Relaxed structures: ZnV2O6

One point defect at a time was put into ZnV2O6: Zn vacancy; V-on-Zn antisite. The perfect cell has 36 atoms. Its lattice was held, and the atoms relaxed.

A neutral Zn vacancy in ZnV2O6 (C2), 36-atom cell, spin-polarized, relaxed in PBEsol (VASP):
{"group": "C2", "cell": {"a": 13.475, "b": 7.206, "c": 9.819, "beta": 96.84}, "sites": [["O", "4c", 0.0503, 0.4602, 0.6375], ["O", "4c", 0.0515, 0.0459, 0.6369], ["O", "4c", 0.0704, 0.7541, 0.1587], ["O", "4c", 0.0808, 0.2473, 0.1513], ["O", "4c", 0.097, 0.9937, 0.911], ["O", "4c", 0.0992, 0.5117, 0.9118], ["O", "4c", 0.1325, 0.2538, 0.4268], ["O", "4c", 0.1384, 0.7494, 0.4267], ["O", "4c", 0.1768, 0.7514, 0.7374], ["O", "4c", 0.1882, 0.2513, 0.7722], ["O", "4c", 0.2131, 0.5007, 0.2611], ["O", "4c", 0.214, 0.0024, 0.2659], ["V", "4c", 0.1421, 0.0016, 0.7591], ["V", "4c", 0.1424, 0.4977, 0.7591], ["V", "4c", 0.1729, 0.7523, 0.2743], ["V", "4c", 0.1759, 0.2522, 0.2764], ["Zn", "2a", 0, 0.1298, 0], ["Zn", "2a", 0, 0.6402, 0], ["Zn", "2b", 0, 0.2531, 0.5]]}

A neutral V-on-Zn antisite in ZnV2O6 (C2), 36-atom cell, spin-polarized, relaxed in PBEsol (VASP):
36
Lattice="0 7.2056 0 1.663 -3.6028 -6.529 -9.7365 0 -1.2729" pbc="T T T"
V -3.213 -1.932 -7.158
Zn -3.218 1.189 -7.164
O -7.005 -1.764 -6.586
O -7.015 1.713 -6.648
Zn 1.653 -0.668 -6.516
Zn 1.649 2.888 -6.516
O -2.236 -0.354 -6.261
O -2.145 3.975 -6.269
O -4.434 1.776 -5.835
O -4.425 -1.868 -5.721
O 0.341 0.039 -5.3
V -6.03 1.768 -5.322
O 0.364 3.503 -5.262
V -6.029 -1.828 -5.243
V -1.251 -0.036 -4.87
V -1.249 3.608 -4.883
O -6.252 3.571 -4.787
O -6.167 -0.02 -4.735
O -1.641 1.765 -4.52
O -1.301 -1.813 -4.277
O -6.82 1.787 -3.516
O -6.457 5.365 -3.265
O -1.834 -0.028 -2.994
O -1.903 3.582 -3.041
V -6.846 0.006 -2.901
V -6.85 3.564 -2.916
O -8.454 -0.109 -2.509
V -2.054 1.777 -2.536
O -8.441 3.648 -2.482
V -2.066 5.373 -2.464
O -3.66 1.743 -2.063
O -3.668 5.375 -1.969
O -5.937 0.375 -1.526
O -5.864 3.24 -1.531
O -1.082 1.832 -1.189
O -1.094 5.325 -1.127
